Relaxed structures: MgPtSn

One point defect at a time was put into MgPtSn: Sn vacancy; Pt vacancy. The perfect cell has 24 atoms. Its lattice was held, and the atoms relaxed.

MgPtSn (F-43m), relaxed in rMS-RPBEl (VASP):
{"group": "F-43m", "cell": {"a": 6.316}, "sites": [["Mg", "4a", 0, 0, 0], ["Pt", "4d", 0.25, 0.25, 0.75], ["Sn", "4b", 0, 0, 0.5]]}

MgPtSn (F-43m), relaxed in LAK (VASP):
{"group": "F-43m", "cell": {"a": 6.353}, "sites": [["Mg", "4a", 0, 0, 0], ["Pt", "4d", 0.25, 0.25, 0.75], ["Sn", "4b", 0, 0, 0.5]]}

A neutral Sn vacancy in MgPtSn (F-43m), 24-atom cell, relaxed in r2SCAN (VASP):
{"group": "F-43m", "cell": {"a": 12.594}, "sites": [["Mg", "4a", 0, 0, 0], ["Mg", "4b", 0, 0, 0.5], ["Mg", "24g", 0.0091, 0.25, 0.75], ["Pt", "16e", 0.119, 0.119, 0.619], ["Pt", "16e", 0.1257, 0.1257, 0.1257], ["Sn", "4c", 0.25, 0.25, 0.25], ["Sn", "24f", 0, 0, 0.2469]]}

A neutral Sn vacancy in MgPtSn (F-43m), 24-atom cell, relaxed in PBEsol (Quantum ESPRESSO):
{"group": "F-43m", "cell": {"a": 12.547}, "sites": [["Mg", "4a", 0, 0, 0], ["Mg", "4b", 0, 0, 0.5], ["Mg", "24g", 0.0102, 0.25, 0.75], ["Pt", "16e", 0.1191, 0.1191, 0.6191], ["Pt", "16e", 0.1259, 0.1259, 0.1259], ["Sn", "4c", 0.25, 0.25, 0.25], ["Sn", "24f", 0, 0, 0.2471]]}

A neutral Sn vacancy in MgPtSn (F-43m), 24-atom cell, relaxed in rMS-RPBEl (VASP):
{"group": "F-43m", "cell": {"a": 12.633}, "sites": [["Mg", "4a", 0, 0, 0], ["Mg", "4b", 0, 0, 0.5], ["Mg", "24g", 0.0096, 0.25, 0.75], ["Pt", "16e", 0.1187, 0.1187, 0.6187], ["Pt", "16e", 0.1258, 0.1258, 0.1258], ["Sn", "4c", 0.25, 0.25, 0.25], ["Sn", "24f", 0, 0, 0.2473]]}

A neutral Sn vacancy in MgPtSn (F-43m), 24-atom cell, relaxed in LAK (VASP):
{"group": "F-43m", "cell": {"a": 12.706}, "sites": [["Mg", "4a", 0, 0, 0], ["Mg", "4b", 0, 0, 0.5], ["Mg", "24g", 0.0057, 0.25, 0.75], ["Pt", "16e", 0.1193, 0.1193, 0.6193], ["Pt", "16e", 0.1255, 0.1255, 0.1255], ["Sn", "4c", 0.25, 0.25, 0.25], ["Sn", "24f", 0, 0, 0.2466]]}

A neutral Pt vacancy in MgPtSn (F-43m), 24-atom cell, relaxed in r2SCAN (VASP):
{"group": "F-43m", "cell": {"a": 12.594}, "sites": [["Mg", "16e", 0.1258, 0.1258, 0.1258], ["Mg", "16e", 0.1268, 0.1268, 0.6268], ["Pt", "4c", 0.25, 0.25, 0.25], ["Pt", "24f", 0, 0, 0.2505], ["Sn", "16e", 0.1225, 0.1225, 0.8775], ["Sn", "16e", 0.1251, 0.1251, 0.3749]]}

A neutral Pt vacancy in MgPtSn (F-43m), 24-atom cell, relaxed in PBEsol (Quantum ESPRESSO):
{"group": "F-43m", "cell": {"a": 12.547}, "sites": [["Mg", "16e", 0.1258, 0.1258, 0.1258], ["Mg", "16e", 0.128, 0.128, 0.628], ["Pt", "4c", 0.25, 0.25, 0.25], ["Pt", "24f", 0, 0, 0.2508], ["Sn", "16e", 0.1226, 0.1226, 0.8774], ["Sn", "16e", 0.1249, 0.1249, 0.3751]]}

A neutral Pt vacancy in MgPtSn (F-43m), 24-atom cell, relaxed in rMS-RPBEl (VASP):
{"group": "F-43m", "cell": {"a": 12.633}, "sites": [["Mg", "16e", 0.1263, 0.1263, 0.1263], ["Mg", "16e", 0.1282, 0.1282, 0.6282], ["Pt", "4c", 0.25, 0.25, 0.25], ["Pt", "24f", 0, 0, 0.2509], ["Sn", "16e", 0.1209, 0.1209, 0.8791], ["Sn", "16e", 0.1248, 0.1248, 0.3752]]}

A neutral Pt vacancy in MgPtSn (F-43m), 24-atom cell, relaxed in LAK (VASP):
{"group": "F-43m", "cell": {"a": 12.706}, "sites": [["Mg", "16e", 0.1234, 0.1234, 0.6234], ["Mg", "16e", 0.1256, 0.1256, 0.1256], ["Pt", "4c", 0.25, 0.25, 0.25], ["Pt", "24f", 0, 0, 0.2502], ["Sn", "16e", 0.1228, 0.1228, 0.8772], ["Sn", "16e", 0.1258, 0.1258, 0.3742]]}
